ZnCdSn3O8 (Cm)

This crystal was modelled from Cd2Sn3O8 (C2/m) by replacing 50% of the Cd by Zn in an ordered pattern.

How was it computed?
The geometry is from r2SCAN (500 eV cutoff) under symmetry constraints. Values from the hybrid HSE06 and PBEsol follow a separate relaxation.

Computing times, on virtual CPUs of a shared AMD EPYC server
Method | k-points | One run
r2SCAN | 5×5×5 | 92 s on 1 CPU
PBEsol | 5×5×5 | 71 s on 1 CPU
r2SCAN+D3(BJ) | 5×5×5 | 50 s on 1 CPU
HSE06 | 3×3×3 | 84 s on 1 CPU
HISS | 3×3×3 | 1.7 min on 1 CPU
One run is the wall time to compute the 13-atom cell from scratch, at fixed geometry with those k-points, plus any analysis of its bands, orbitals and charges, which differs between methods. Semilocal runs correct the energies, forces and stresses of HSE06 and HISS for a coarse k-mesh, and a single run's time leaves them out.

The HSE06 k-mesh is coarse, which can put its gap about 0.05 eV off.

Where are the atoms?
data_ZnCdSn3O8
_symmetry_space_group_name_H-M 'Cm'
_symmetry_Int_Tables_number 8
_cell_length_a 10.265
_cell_length_b 6.234
_cell_length_c 5.412
_cell_angle_alpha 90
_cell_angle_beta 102.04
_cell_angle_gamma 90
loop_
_atom_site_label
_atom_site_fract_x
_atom_site_fract_y
_atom_site_fract_z
O1 0.098 0 0.3676
O2 0.8951 0 0.6281
O3 0.3937 0 0.628
O4 0.6057 0 0.4063
O5 0.1218 0.2138 0.8592
O6 0.3851 0.2634 0.1279
Zn1 0.2964 0 0.9067
Cd1 0.7021 0 0.0876
Sn1 0.0004 0 0.9988
Sn2 0.4974 0.2437 0.5013

What is known of its stability?
At 0 K, r2SCAN finds no imaginary vibration at the zone centre, though HSE06 finds almost no stiffness against one strain.

What does the calculation predict?
Property | r2SCAN | HSE06 | PBEsol
Band gap (eV) | 1.91 | 3.03 | 1.23
Formation energy (eV/atom) | −1.664 | −1.505 | −1.536
Volume per atom (Å³) | 13.03 | 13.05 | 13.03
Mean static permittivity | 10.8 | n/a | n/a
Bulk modulus (GPa) | n/a | n/a | 123
Harmonic-mean electron mass (m_e) | 0.250 | 0.266 | 0.221

In r2SCAN the gap is direct; the valence edge is mainly O p. The hybrid HISS in a DFT program disagrees on the band gap, giving 4.18 eV.